Relaxed structures: SrSc2O4

Biaxial strain was applied to SrSc2O4 in the (010) plane. Positive strain is tensile. Indices refer to the conventional cell of the ordered crystal (Ama2). The atoms and the rest of the lattice relaxed, so that the only stress is the imposed one.

SrSc2O4 (Ama2), relaxed in r2SCAN+SOC:
{"group": "Ama2", "cell": {"a": 8.751, "b": 9.473, "c": 5.739}, "sites": [["O", "4a", 0, 0, 0.6928], ["O", "4b", 0.25, 0.2808, 0.1568], ["O", "8c", 0.0652, 0.332, 0.6834], ["Sc", "8c", 0.047, 0.3215, 0.0279], ["Sr", "4b", 0.25, 0.479, 0.4782]]}

SrSc2O4 (Ama2), -0.5% biaxial strain in the (010) plane, relaxed in r2SCAN:
{"group": "Ama2", "cell": {"a": 8.708, "b": 9.521, "c": 5.711}, "sites": [["O", "4a", 0, 0, 0.6927], ["O", "4b", 0.25, 0.2814, 0.1582], ["O", "8c", 0.065, 0.3323, 0.6824], ["Sc", "8c", 0.0464, 0.3218, 0.028], ["Sr", "4b", 0.25, 0.4801, 0.4784]]}

SrSc2O4 (Ama2), -0.5% biaxial strain in the (010) plane, relaxed in PBEsol:
{"group": "Ama2", "cell": {"a": 8.643, "b": 9.492, "c": 5.682}, "sites": [["O", "4a", 0, 0, 0.6937], ["O", "4b", 0.25, 0.2833, 0.1606], ["O", "8c", 0.0654, 0.3325, 0.6818], ["Sc", "8c", 0.046, 0.3221, 0.0279], ["Sr", "4b", 0.25, 0.4783, 0.4765]]}

SrSc2O4 (Ama2), -0.5% biaxial strain in the (010) plane, relaxed in r2SCAN+SOC:
{"group": "Ama2", "cell": {"a": 8.707, "b": 9.52, "c": 5.711}, "sites": [["O", "4a", 0, 0, 0.6928], ["O", "4b", 0.25, 0.2814, 0.1582], ["O", "8c", 0.065, 0.3324, 0.6824], ["Sc", "8c", 0.0464, 0.3218, 0.028], ["Sr", "4b", 0.25, 0.4801, 0.4785]]}

SrSc2O4 (Ama2), +0.5% biaxial strain in the (010) plane, relaxed in r2SCAN:
{"group": "Ama2", "cell": {"a": 8.795, "b": 9.428, "c": 5.768}, "sites": [["O", "4a", 0, 0, 0.6927], ["O", "4b", 0.25, 0.2802, 0.1554], ["O", "8c", 0.0653, 0.3317, 0.6843], ["Sc", "8c", 0.0476, 0.3211, 0.0278], ["Sr", "4b", 0.25, 0.4777, 0.478]]}

SrSc2O4 (Ama2), +0.5% biaxial strain in the (010) plane, relaxed in PBEsol:
{"group": "Ama2", "cell": {"a": 8.73, "b": 9.394, "c": 5.739}, "sites": [["O", "4a", 0, 0, 0.6937], ["O", "4b", 0.25, 0.2818, 0.1579], ["O", "8c", 0.0658, 0.3319, 0.6837], ["Sc", "8c", 0.0472, 0.3213, 0.0276], ["Sr", "4b", 0.25, 0.4761, 0.4761]]}

SrSc2O4 (Ama2), +0.5% biaxial strain in the (010) plane, relaxed in r2SCAN+SOC:
{"group": "Ama2", "cell": {"a": 8.795, "b": 9.427, "c": 5.768}, "sites": [["O", "4a", 0, 0, 0.6927], ["O", "4b", 0.25, 0.2801, 0.1554], ["O", "8c", 0.0653, 0.3317, 0.6843], ["Sc", "8c", 0.0476, 0.3211, 0.0278], ["Sr", "4b", 0.25, 0.4778, 0.478]]}

SrSc2O4 (Ama2), +1% biaxial strain in the (010) plane, relaxed in r2SCAN:
{"group": "Ama2", "cell": {"a": 8.839, "b": 9.383, "c": 5.797}, "sites": [["O", "4a", 0, 0, 0.6926], ["O", "4b", 0.25, 0.2795, 0.154], ["O", "8c", 0.0654, 0.3314, 0.6853], ["Sc", "8c", 0.0481, 0.3207, 0.0277], ["Sr", "4b", 0.25, 0.4766, 0.4779]]}

SrSc2O4 (Ama2), +1% biaxial strain in the (010) plane, relaxed in PBEsol:
{"group": "Ama2", "cell": {"a": 8.773, "b": 9.349, "c": 5.768}, "sites": [["O", "4a", 0, 0, 0.6935], ["O", "4b", 0.25, 0.2811, 0.1565], ["O", "8c", 0.0659, 0.3316, 0.6846], ["Sc", "8c", 0.0478, 0.3209, 0.0275], ["Sr", "4b", 0.25, 0.4749, 0.476]]}

SrSc2O4 (Ama2), +1% biaxial strain in the (010) plane, relaxed in r2SCAN+SOC:
{"group": "Ama2", "cell": {"a": 8.838, "b": 9.383, "c": 5.797}, "sites": [["O", "4a", 0, 0, 0.6926], ["O", "4b", 0.25, 0.2794, 0.154], ["O", "8c", 0.0654, 0.3314, 0.6853], ["Sc", "8c", 0.0481, 0.3207, 0.0276], ["Sr", "4b", 0.25, 0.4766, 0.478]]}

SrSc2O4 (Ama2), +1% biaxial strain in the (010) plane, other dimensions held, relaxed in r2SCAN:
{"group": "Ama2", "cell": {"a": 8.839, "b": 9.471, "c": 5.797}, "sites": [["O", "4a", 0, 0, 0.6909], ["O", "4b", 0.25, 0.2827, 0.1551], ["O", "8c", 0.0646, 0.3306, 0.6853], ["Sc", "8c", 0.0479, 0.3214, 0.0281], ["Sr", "4b", 0.25, 0.4746, 0.4777]]}

SrSc2O4 (Ama2), +1% biaxial strain in the (010) plane, other dimensions held, relaxed in PBEsol:
{"group": "Ama2", "cell": {"a": 8.773, "b": 9.441, "c": 5.768}, "sites": [["O", "4a", 0, 0, 0.6918], ["O", "4b", 0.25, 0.2844, 0.1575], ["O", "8c", 0.0651, 0.3307, 0.6847], ["Sc", "8c", 0.0475, 0.3216, 0.0279], ["Sr", "4b", 0.25, 0.4728, 0.4758]]}

SrSc2O4 (Ama2), +1% biaxial strain in the (010) plane, other dimensions held, relaxed in r2SCAN+SOC:
{"group": "Ama2", "cell": {"a": 8.838, "b": 9.473, "c": 5.797}, "sites": [["O", "4a", 0, 0, 0.6909], ["O", "4b", 0.25, 0.2827, 0.1551], ["O", "8c", 0.0646, 0.3306, 0.6852], ["Sc", "8c", 0.0479, 0.3214, 0.0281], ["Sr", "4b", 0.25, 0.4746, 0.4777]]}
